Li6BrCl3F2 (Amm2)

Li6BrCl3F2 was built from AgF (Fm-3m) by replacing 66.7% of the F by Cl in an ordered pattern, then replacing Ag by Na, then replacing 25% of the Cl by Br in an ordered pattern, then replacing Na by Li.

How was it computed?
We optimised the atoms and lattice with plane-wave PBEsol in VASP, keeping the symmetry. We then ran the hybrid HSE06@PBE (GPAW) on the result. For comparison we relaxed it with the machine-learned potential SevenNet-0.

Computing times, on virtual CPUs of a shared server
Method | k-points | One run
PBEsol (VASP) | 4×4×4 | not given
HSE06@PBE (GPAW) | 2×3×2 | 59 s on 2 CPUs
SevenNet-0 | n/a | under 1 s on 1 CPU
One run is the wall time to compute the 12-atom cell from scratch, at fixed geometry with those k-points, plus any analysis of its bands, orbitals and charges, which differs between methods.

A machine-learned potential finds that this structure, once disturbed, distorts and gains at least 59 meV per atom. The HSE06@PBE k-mesh misses a band edge, which was reached by a step of 0.23 eV along the PBEsol bands. The formation energy's elemental references include the Br2 molecule.

Where are the atoms?
The crystal is orthorhombic (Amm2). Its primitive cell in POSCAR format:
Li6BrCl3F2
1.0
0 -4.908 0
0 0 -4.9078
7.5179 -2.454 0
Br Cl F Li
1 3 2 6
Direct
0.8317 0 0.3366
0.3177 0.5 0.3646
0.5145 0 0.971
0.014 0.5 0.9721
0.6658 0.5 0.6684
0.1658 0 0.6683
0.0381 0 0.9239
0.5382 0.5 0.9236
0.7913 0.5 0.4174
0.2912 0 0.4175
0.6661 0 0.6678
0.1657 0.5 0.6687

What does the calculation predict?
Property | Method and value
Band gap (eV) | PBEsol gives 5.38, HSE06@PBE gives 6.76
Formation energy (eV/atom) | PBEsol gives −2.109, SevenNet-0 gives −2.103
Volume per atom (Å³) | PBEsol gives 15.09, SevenNet-0 gives 16.30
Harmonic-mean electron mass (m_e) | PBEsol gives 0.516

In PBEsol the gap is indirect; the valence edge is mainly Br p and Cl p.

What is known of its stability?
At 0 K, SevenNet-0 finds it unstable, with imaginary vibration at the zone centre (down to 227i cm⁻¹).